Relaxed structures: TiPtS2Se2

In TiPtS2Se2, every Ti atom was replaced by V or Sn. Each began in the structure of TiPtS2Se2, and the atoms and the lattice relaxed within its symmetry.

TiPtS2Se2 (Pm), relaxed in rev-vdW-DF2 (VASP):
{"group": "Pm", "cell": {"a": 8.083, "b": 3.558, "c": 8.603, "beta": 92.74}, "sites": [["Pt", "1a", 0.495, 0, 0.5114], ["Pt", "1b", 0.2328, 0.5, 0.7606], ["S", "1a", 0.0319, 0, 0.7082], ["S", "1a", 0.4331, 0, 0.7836], ["S", "1b", 0.2083, 0.5, 0.041], ["S", "1b", 0.2946, 0.5, 0.4909], ["Se", "1a", 0.5382, 0, 0.2241], ["Se", "1a", 0.9852, 0, 0.2896], ["Se", "1b", 0.7124, 0.5, 0.5332], ["Se", "1b", 0.778, 0.5, 0.9453], ["Ti", "1a", 0.0189, 0, 0.9808], ["Ti", "1b", 0.7715, 0.5, 0.2313]]}

VPtS2Se2 (Pm), spin-polarized, relaxed in rev-vdW-DF2 (VASP):
{"group": "Pm", "cell": {"a": 8.135, "b": 3.489, "c": 8.219, "beta": 96.58}, "sites": [["Pt", "1a", 0.4984, 0, 0.5015], ["Pt", "1b", 0.243, 0.5, 0.7578], ["S", "1a", 0.04, 0, 0.7288], ["S", "1a", 0.4453, 0, 0.786], ["S", "1b", 0.1925, 0.5, 0.04], ["S", "1b", 0.2958, 0.5, 0.4752], ["Se", "1a", 0.5468, 0, 0.2039], ["Se", "1a", 0.9864, 0, 0.3102], ["Se", "1b", 0.7198, 0.5, 0.5273], ["Se", "1b", 0.7681, 0.5, 0.9324], ["V", "1a", 0.9876, 0, 0.0114], ["V", "1b", 0.7764, 0.5, 0.2255]]}

SnPtS2Se2 (Pm), relaxed in rev-vdW-DF2 (VASP):
{"group": "Pm", "cell": {"a": 8.125, "b": 3.722, "c": 9.024, "beta": 96.14}, "sites": [["Pt", "1a", 0.4992, 0, 0.5148], ["Pt", "1b", 0.2466, 0.5, 0.7419], ["S", "1a", 0.0547, 0, 0.7061], ["S", "1a", 0.4404, 0, 0.7702], ["S", "1b", 0.2208, 0.5, 0.0016], ["S", "1b", 0.3045, 0.5, 0.4878], ["Se", "1a", 0.0032, 0, 0.2889], ["Se", "1a", 0.5143, 0, 0.2394], ["Se", "1b", 0.7094, 0.5, 0.554], ["Se", "1b", 0.7522, 0.5, 0.9524], ["Sn", "1a", 0.9975, 0, 0.9856], ["Sn", "1b", 0.7574, 0.5, 0.2574]]}

SnPtS2Se2 (Pm), held on the lattice of TiPtS2Se2, relaxed in rev-vdW-DF2 (VASP):
{"group": "Pm", "cell": {"a": 8.074, "b": 3.56, "c": 8.61, "beta": 92.71}, "sites": [["Pt", "1a", 0.4994, 0, 0.5124], ["Pt", "1b", 0.2464, 0.5, 0.743], ["S", "1a", 0.0514, 0, 0.7007], ["S", "1a", 0.4418, 0, 0.7795], ["S", "1b", 0.2188, 0.5, 0.0147], ["S", "1b", 0.3033, 0.5, 0.4768], ["Se", "1a", 0.0034, 0, 0.2994], ["Se", "1a", 0.5161, 0, 0.2248], ["Se", "1b", 0.7133, 0.5, 0.5593], ["Se", "1b", 0.7519, 0.5, 0.9444], ["Sn", "1a", 0.9955, 0, 0.9885], ["Sn", "1b", 0.7586, 0.5, 0.2566]]}
